Cubic MgLiCd from first principles

MgLiCd was modelled from MgCuSn (F-43m) by replacing Cu by Li, then replacing Sn by Bi, then replacing Bi by Cd.

Method
The geometry is from PBE (VASP, 520 eV cutoff) under symmetry constraints. Values from the machine-learned potential PET-OMat-S, r2SCAN (GPAW) and LDA (GPAW) follow a separate relaxation.

Computing times, on virtual CPUs of a shared server
Method | k-points | One run
PBE (VASP) | 9×9×9 | not given
LDA (GPAW) | 9×9×9 | 24 s on 2 CPUs
r2SCAN (GPAW) | 9×9×9 | 97 s on 2 CPUs
PET-OMat-S | n/a | under 1 s on 1 CPU
One run is the wall time to compute the 3-atom cell from scratch, at fixed geometry with those k-points, plus any analysis of its bands, orbitals and charges, which differs between methods.

A machine-learned potential finds that this structure, once disturbed, distorts and gains at least 243 meV per atom. The density of states is a broadened average over interpolated bands, and can be 20% or more from the value at the Fermi level itself. The Fermi velocity is from interpolated bands, which at times puts it 10 to 20% too low.

Structure
The crystal is cubic (F-43m). Its primitive cell in fractional coordinates:
a, b, c = 4.603, 4.603, 4.603 Å; α, β, γ = 60°, 60°, 60°
Mg 0.25 0.25 0.25
Li 0 0 0
Cd 0.75 0.75 0.75

Properties
Property | Method and value
Formation energy (eV/atom) | PBE gives 0.066, PET-OMat-S gives 0.070, LDA gives 0.081
Volume per atom (Å³) | PBE gives 22.99, PET-OMat-S gives 23.15, r2SCAN gives 22.42, LDA gives 20.59
Density of states at E_F (states/eV per atom) | PBE gives 0.51, r2SCAN gives 0.48, LDA gives 0.50
Highest phonon at Γ (cm⁻¹) | PBE gives 341, PET-OMat-S gives 338, r2SCAN gives 362, LDA gives 378
Mean Fermi velocity (10⁵ m/s) | PBE gives 9.1, r2SCAN gives 9.7, LDA gives 9.0

It has no band gap in PBE.

Stability
At 0 K, PBE finds almost no stiffness against one strain. In PBE it is unstable against its elements.